Relaxed structures: Ge2N2O

Films of Ge2N2O with (010) faces were cut to different thicknesses. Each has the bulk's composition, and bare surfaces. Indices refer to the conventional cell of the ordered crystal (Cc). The in-plane lattice was held at the bulk's, and all atoms relaxed.

Ge2N2O (Cc), relaxed in PBEsol (VASP):
{"group": "Cc", "cell": {"a": 9.86, "b": 5.412, "c": 5.907, "beta": 122.39}, "sites": [["Ge", "4a", 0.2893, 0.4274, 0.3738], ["Ge", "4a", 0.4614, 0.0833, 0.8646], ["N", "4a", 0.1698, 0.479, 0.0127], ["N", "4a", 0.3693, 0.1162, 0.4991], ["O", "4a", 0.4604, 0.3769, 0.9998]]}

The (010) surface of Ge2N2O (Cc), 5.4 Å film, relaxed in PBEsol (VASP):
20
Lattice="8.3493 0.0005 0 -0.4426 5.8901 0 0 0 17.037" pbc="T T F"
N 1.37 0.575 7.02
N 1.148 3.519 7.019
O 3.822 0.606 7.369
O 3.598 3.551 7.37
Ge 2.373 2.085 7.471
Ge 2.152 5.029 7.47
Ge 8.056 0.614 7.704
N 6.902 2.012 7.651
Ge 7.832 3.559 7.701
N 6.679 4.959 7.652
Ge 3.881 0.614 9.333
Ge 3.657 3.559 9.336
N 2.727 2.012 9.386
N 2.505 4.958 9.385
Ge 6.547 2.085 9.566
Ge 6.327 5.029 9.567
O 7.996 0.607 9.668
O 7.773 3.551 9.667
N 5.544 0.575 10.017
N 5.323 3.52 10.018

The (010) surface of Ge2N2O (Cc), 8.1 Å film, relaxed in PBEsol (VASP):
30
Lattice="8.3493 0.0005 0 -0.4426 5.8901 0 0 0 19.7427" pbc="T T F"
O 2.945 3.619 6.311
N 6.801 5.051 6.599
N 1.518 0.756 6.967
Ge 2.091 5.052 7.139
Ge 7.642 3.657 7.193
Ge 8.053 0.483 7.532
Ge 2.223 2.401 7.484
N 7.04 2.035 7.724
N 0.969 3.746 7.852
O 3.521 5.582 8.02
N 3.108 2.19 9.097
O 7.712 5.839 9.281
Ge 3.924 0.606 9.544
Ge 6.537 2.322 9.521
N 5.436 3.789 9.649
N 5.657 0.844 10.094
Ge 3.703 3.551 10.198
Ge 6.315 5.267 10.222
O 7.933 2.894 10.462
N 2.887 5.136 10.645
O 3.742 2.637 11.723
N 1.19 0.8 11.891
N 6.819 4.98 12.019
Ge 7.832 3.428 12.211
Ge 2.001 5.346 12.259
Ge 7.863 0.711 12.55
Ge 2.312 2.107 12.603
N 1.296 3.701 12.776
N 7.022 2.106 13.143
O 3.166 0.674 13.431

The (010) surface of Ge2N2O (Cc), 10.8 Å film, relaxed in PBEsol (VASP):
40
Lattice="8.3493 0.0005 0 -0.4426 5.8901 0 0 0 22.4484" pbc="T T F"
O 2.877 3.609 6.291
N 6.762 5.064 6.65
N 1.469 0.767 6.993
Ge 2.059 5.062 7.119
Ge 7.619 3.682 7.251
Ge 2.189 2.41 7.498
Ge 8.018 0.499 7.578
N 7.018 2.063 7.793
O 3.546 5.674 7.845
N 0.955 3.767 7.897
N 3.113 2.179 9.093
O 7.688 5.835 9.314
Ge 3.915 0.568 9.433
Ge 6.482 2.338 9.575
N 5.429 3.822 9.766
N 5.584 0.859 10.113
Ge 3.677 3.505 10.241
Ge 6.293 5.344 10.302
N 2.757 5.089 10.442
O 7.876 2.665 10.629
O 3.701 2.665 11.82
N 6.932 5.09 12.007
Ge 2.119 5.344 12.147
Ge 7.852 3.505 12.207
N 1.409 0.859 12.335
N 1.254 3.821 12.682
Ge 2.307 2.338 12.874
Ge 8.09 0.568 13.015
O 3.514 5.834 13.134
N 7.287 2.18 13.355
N 5.13 3.767 14.552
O 7.72 5.674 14.603
N 2.844 2.063 14.655
Ge 3.843 0.499 14.87
Ge 6.364 2.41 14.95
Ge 3.445 3.682 15.197
Ge 6.234 5.063 15.329
N 5.644 0.767 15.456
N 2.588 5.064 15.798
O 7.052 3.609 16.158
